Relaxed structures: CdGa2Te4

In CdGa2Te4, every Ga atom was replaced by Al or In. Each began in the structure of CdGa2Te4, and the atoms and the lattice relaxed within its symmetry.

CdGa2Te4 (I-4), relaxed in LDA (VASP):
{"group": "I-4", "cell": {"a": 6.028, "c": 11.708}, "sites": [["Cd", "2a", 0, 0, 0], ["Ga", "2b", 0, 0, 0.5], ["Ga", "2d", 0, 0.5, 0.75], ["Te", "8g", 0.2189, 0.7443, 0.3598]]}

CdAl2Te4 (I-4), relaxed in LDA (VASP):
{"group": "I-4", "cell": {"a": 6.068, "c": 11.728}, "sites": [["Al", "2b", 0, 0, 0.5], ["Al", "2d", 0, 0.5, 0.75], ["Cd", "2a", 0, 0, 0], ["Te", "8g", 0.2215, 0.7461, 0.3604]]}

CdIn2Te4 (I-4), relaxed in LDA (VASP):
{"group": "I-4", "cell": {"a": 6.161, "c": 12.302}, "sites": [["Cd", "2a", 0, 0, 0], ["In", "2b", 0, 0, 0.5], ["In", "2d", 0, 0.5, 0.75], ["Te", "8g", 0.2182, 0.7199, 0.3603]]}

CdIn2Te4 (I-4), relaxed in PBEsol (GPAW):
{"group": "I-4", "cell": {"a": 6.215, "c": 12.385}, "sites": [["Cd", "2a", 0, 0, 0], ["In", "2b", 0, 0, 0.5], ["In", "2d", 0, 0.5, 0.75], ["Te", "8g", 0.2198, 0.722, 0.3608]]}

CdIn2Te4 (I-4), held on the lattice of CdGa2Te4, relaxed in LDA (VASP):
{"group": "I-4", "cell": {"a": 6.028, "c": 11.708}, "sites": [["Cd", "2a", 0, 0, 0], ["In", "2b", 0, 0, 0.5], ["In", "2d", 0, 0.5, 0.75], ["Te", "8g", 0.2104, 0.711, 0.3561]]}
